Sm2CoNi2Ga9 (Cmcm)

The starting structure is that of Y2Co3Ga9 (Cmcm), with Y replaced by Sm, and the Co on one of its sites replaced by Ni.

VASP relaxed the atoms and the lattice in PBE, with PBE PAW potentials (Co, Ni_pv, Ga_d, Sm_3), a 520 eV cutoff, Gaussian smearing of 0.1 eV and 4×4×3 k-points along the computed cell's own vectors. The spins are collinear and spin–orbit coupling is left out, so no moment has an orbital part. An atom's moment is the part within a sphere round it, so the atoms' moments needn't add up to the cell's.

Computing times, on virtual CPUs of a shared Intel Xeon server
Method | k-points | Work | Runs | Total CPU time
PBE (VASP) | 4×4×3 | 1 cell of 28 atoms, relaxed | 4 | 6.6 h
A total includes any relaxation, mostly from another method's geometry, and further runs for band edges, spin states, other properties or references, whose cells and meshes can differ.

The 4f electrons of Sm are frozen in the core, as in Sm³⁺, so no computed moment includes theirs. By Hund's rules the free ion has 0.71 μB, from spin and orbit together, and a crystal's field can lower that. The PBE formation energy is against the pure elements, each relaxed by the same method, and has no fitted corrections. In a test on known compounds, such values lay typically 0.05 eV per atom from measured enthalpies, and over 0.18 in one case of ten. It doesn't show whether the crystal is stable against other compounds.

The crystal is orthorhombic, Cmcm (No. 63), with a = 12.906 Å, b = 7.492 Å, c = 9.484 Å. These and the sites are of the conventional cell, and the computed one has 28 atoms.

Element | Site | Position | Spin moment in PBE, without the 4f electrons of Sm (μB)
Co | 4a | 0, 0, 0 | 0.00
Ni | 8e | 0.3303, 0, 0 | 0.00
Ga | 16h | 0.3347, 0.3342, 0.0710 | 0.00
Ga | 8f | 0, 0.3317, 0.0576 | 0.00
Ga | 4c | 0, 0.1205, 3/4 | 0.00
Ga | 8g | 0.3961, 0.0581, 1/4 | 0.00
Sm | 8g | 0.1652, 0.1695, 1/4 | 0.00

Net spin moment of the 28-atom cell, without the 4f electrons of Sm: PBE gives 0.00 μB
Formation energy: PBE gives −0.501 eV/atom
Volume: PBE gives 16.37 Å³ per atom

In PBE the state given has no atom with a moment of 0.1 μB or more, and no gap or one of under 0.1 eV. Its spins started with sizes of 2.5 μB on Co and 1.5 μB on Ni. The crystal was first relaxed from a start with parallel spins, and two other patterns of signs were then tried at that geometry. Both ended with much the same moments as the first. An order that wasn't tried may lie lower. The relaxation kept the symmetry of the atoms and their starting spins. Any distortions of under 0.02 Å were then averaged out.